Tetragonal NbWMo2 from first principles

This crystal was modelled from TaWMo2 (P4mm; itself made from W by substitution) by replacing Ta by Nb.

How was it computed?
PBE: plane-wave DFT (VASP), gave the structure
SevenNet-l3i5: machine-learned potential, relaxed for itself

Computing times, on virtual CPUs of a shared server
Method | k-points | One run
PBE (VASP) | 12×12×6 | 63 s on 1 CPU
SevenNet-l3i5 | n/a | under 1 s on 1 CPU
One run is the wall time to compute the 4-atom cell from scratch, at fixed geometry with those k-points, plus any analysis of its bands, orbitals and charges, which differs between methods.

The plasma energy is the unscreened one, from the bands' slopes on the Fermi surface, which was sampled on a fine grid of its own, and not on the k-mesh. It is not the plasmon's energy, which is shifted by transitions between bands. Among metals that have been measured, Drude fits to optical data mostly come within 10% of such values for simple and noble metals. They are up to about 40% lower for transition metals and their compounds, and lower still for strongly correlated ones. The mean over directions is a root mean square. Spin-orbit coupling can matter with W: in tests on metals with 5d elements, it lowered the plasma energy by 5% typically and 17% at most. The product ρλ of resistivity and mean free path follows from the Fermi surface alone, which was sampled on a fine grid of its own, and not on the k-mesh. It assumes one mean free path λ for all electrons, and gives neither ρ nor λ by itself. The smaller it is, the less resistivity a thin film's or wire's surfaces add. As a guide to real films it is rough: among metals that have been measured, fits to resistivity against thickness match it for some, and are larger for most, at times tenfold. The mean over directions is a harmonic one. Spin-orbit coupling can matter with W: in tests on W and Pt, it raised ρλ by 10 to 25%.

Where are the atoms?
Tetragonal, P4mm (No. 99), with a = 3.198 Å, c = 6.417 Å
Mo 1a (0, 0, 0.001), 1b (1/2, 1/2, 0.245)
Nb 1a (0, 0, 0.499)
W 1b (1/2, 1/2, 0.756)

What is known of its stability?
At 0 K, PBE finds no imaginary vibration at the zone centre.

What does the calculation predict?
Method | Formation energy (eV/atom) | Volume per atom (Å³) | Drude plasma energy (mean over directions), in eV | Resistivity times mean free path, ρλ (mean over directions), in 10⁻¹⁶ Ω m²
PBE | −0.068 | 16.40 | 7.47 | 7.86
SevenNet-l3i5 | −0.095 | 16.45 | n/a | n/a

It has no band gap in PBE, and the states at the Fermi level are mainly Mo d and W d.